PdCu4Mg3Zn (Fmm2)

This crystal was built from AuCu4Zn4 (I4/mmm) by replacing 75% of the Zn by Mg in an ordered pattern, then replacing Au by Pd.

We optimised the atoms and lattice with plane-wave r2SCAN in our DFT code, keeping the symmetry. For comparison we relaxed it with the machine-learned potential PET-MAD-S 1.6.

Computing times, on virtual CPUs of a shared AMD EPYC server
Method | k-points | One run
r2SCAN (our DFT code) | 9×9×9 | 2.9 min on 1 CPU
r2SCAN (VASP) | 9×9×9 | not given
MS1 (VASP) | 9×9×9 | not given
r2SCAN+SOC (our DFT code) | 9×9×9 | 1.9 min on 4 CPUs
HSE06 (our DFT code) | 9×9×9 | 65 s on 16 CPUs
PET-MAD-S 1.6 | n/a | under 1 s on 1 CPU
One run is the wall time to compute the 9-atom cell from scratch, at fixed geometry with those k-points, plus any analysis of its bands, orbitals and charges, which differs between methods.

The density of states is a broadened average over interpolated bands, and can be 20% or more from the value at the Fermi level itself. A review of the runs doubts the density of states from r2SCAN (our DFT code), as the k-mesh, or the interpolation on it, may be too coarse.

The crystal is orthorhombic (Fmm2). Its primitive cell in extended XYZ format, in Å:
9
Lattice="-4.1779 4.1779 1.8585 4.1779 -4.1779 1.8585 4.1434 4.1434 -1.8585" pbc="T T T"
Cu 2.871 0.007 0
Cu 1.227 4.132 1.858
Cu 0.007 2.871 0
Cu 4.132 1.227 1.858
Mg 2.718 2.718 0
Mg 1.379 -1.332 1.858
Mg -1.332 1.379 1.858
Zn 1.386 1.386 1.858
Pd 0.042 0.042 0

Method | Formation energy (eV/atom) | Volume per atom (Å³) | Bulk modulus (GPa) | Density of states at E_F (states/eV per atom)
r2SCAN | −0.157 | 14.30 | n/a | 0.30
PET-MAD-S 1.6 | −0.174 | 14.34 | 86 | n/a

It has no band gap in r2SCAN. It has none in HSE06 either.

At 0 K, PET-MAD-S 1.6 finds no imaginary vibration in a supercell of 72 atoms.